Tetragonal TaTiPt2 from first principles

This crystal was built from TiRu (Pm-3m) by replacing 50% of the Ti by Ta in an ordered pattern, then replacing Ru by Pt.

How was it computed?
VASP relaxed the cell in r2SCAN, with PBE PAW potentials (Ti_sv, Ta_pv, Pt), a 450 eV cutoff, Gaussian smearing of 0.1 eV. That geometry also served for the hybrid HSE06 (VASP). A copy was also relaxed with PBEsol (Quantum ESPRESSO).

Computing times, on virtual CPUs of a shared Intel Xeon server
Method | k-points | One run
r2SCAN (VASP) | 9×9×13 | not given
r2SCAN (GPAW) | 9×9×13 | 2.2 min on 6 CPUs
PBEsol (Quantum ESPRESSO) | 9×9×13 | not given
LAK (VASP) | 9×9×13 | not given
TM (VASP) | 9×9×13 | not given
HSE06 (VASP) | 8×8×12 | not given
PBEsol+DMFT (w2dynamics) | 20×12×12 | not given
One run is the wall time to compute the 4-atom cell from scratch, at fixed geometry with those k-points, plus any analysis of its bands, orbitals and charges, which differs between methods. HSE06 (VASP) takes its exact exchange from every second k-point along each axis. DMFT's k-points and times are for primitive cells, which can have fewer atoms, and one run covers its bands and all the iterations of its loop.

The cell's proportions changed by 25% as it relaxed. A machine-learned potential finds that this structure, once disturbed, distorts and gains at least 124 meV per atom. The Fermi velocity is from interpolated bands, which at times puts it 10 to 20% too low. HSE06 tends to make a metal's bands too wide and its moments too large, so a GGA is often nearer to measurement. The density of states is a broadened average over interpolated bands, and can be 20% or more from the value at the Fermi level itself.

Where are the atoms?
data_TaTiPt2
_symmetry_space_group_name_H-M 'P4/mmm'
_symmetry_Int_Tables_number 123
_cell_length_a 4.868
_cell_length_b 4.868
_cell_length_c 2.75
_cell_angle_alpha 90
_cell_angle_beta 90
_cell_angle_gamma 90
loop_
_atom_site_label
_atom_site_fract_x
_atom_site_fract_y
_atom_site_fract_z
Ta1 0 0 0
Ti1 0.5 0.5 0
Pt1 0 0.5 0.5

What is known of its stability?
At 0 K, the machine-learned potential PET-OMat-S finds it unstable against strain.

What does the calculation predict?
Property | Method and value
Formation energy (eV/atom) | r2SCAN gives −0.708, PBEsol gives −0.662
Volume per atom (Å³) | r2SCAN gives 16.29, PBEsol gives 15.94
Density of states at E_F (states/eV per atom) | r2SCAN gives 1.04, HSE06 gives 0.76, PBEsol gives 1.08
Mean Fermi velocity (10⁵ m/s) | r2SCAN gives 4.4, HSE06 gives 6.1, PBEsol gives 4.4

It has no band gap in r2SCAN, and the states at the Fermi level are mainly Ti d, Pt d and Ta d. It has none in HSE06 either. Dynamical mean-field theory (PBEsol+DMFT in w2dynamics; U = 3.7 eV and J = 0.57 eV on Ti d) describes the paramagnet at 600 K. Such results depend on U and J. The paramagnet is a Fermi liquid. It has a mass enhancement of 1.1 and no large unscreened d moment.